Computed properties of Na2Li2OS (R-3m)

This crystal was modelled from Na2Li2OTe (R-3m; itself made from Li2O by substitution) by replacing Te by S.

PBEsol: plane-wave DFT (VASP), gave the structure
HSE06@PBE: hybrid DFT (GPAW), at the PBEsol geometry
MACE-MPA-0: machine-learned potential, relaxed for itself
r2SCAN+D3(BJ): meta-GGA DFT (GPAW), at the PBEsol geometry

Computing times, on virtual CPUs of a shared server
Method | k-points | One run
PBEsol (VASP) | 6×6×6 | not given
r2SCAN+D3(BJ) (GPAW) | 6×6×6 | 9.4 min on 2 CPUs
HSE06@PBE (GPAW) | 4×4×4 | 3.4 min on 2 CPUs
MACE-MPA-0 | n/a | under 1 s on 1 CPU
One run is the wall time to compute the 6-atom cell from scratch, at fixed geometry with those k-points, plus any analysis of its bands, orbitals and charges, which differs between methods.

A machine-learned potential finds that this structure, once disturbed, distorts and gains at least 155 meV per atom. The formation energy's elemental references include the S8 molecule.

Trigonal, R-3m (No. 166, hexagonal axes), with a = 4.094 Å, c = 19.814 Å
Li 6c (0, 0, 0.3661)
O 3a (0, 0, 0)
Na 6c (0, 0, 0.1125)
S 3b (0, 0, 1/2)

At 0 K, PBEsol finds it unstable, with imaginary vibration at the zone centre (down to 226i cm⁻¹).

Property | Method and value
Band gap (eV) | PBEsol gives 1.85, HSE06@PBE gives 2.90, r2SCAN+D3(BJ) gives 2.45
Formation energy (eV/atom) | PBEsol gives −1.141, MACE-MPA-0 gives −1.149
Volume per atom (Å³) | PBEsol gives 15.98, MACE-MPA-0 gives 16.92
Harmonic-mean electron mass (m_e) | PBEsol gives 0.383
Highest TO phonon at Γ (cm⁻¹) | PBEsol gives 431, MACE-MPA-0 gives 400

In PBEsol the gap is direct; the valence edge is mainly S p; the conduction edge is mainly Li s, O s and S s.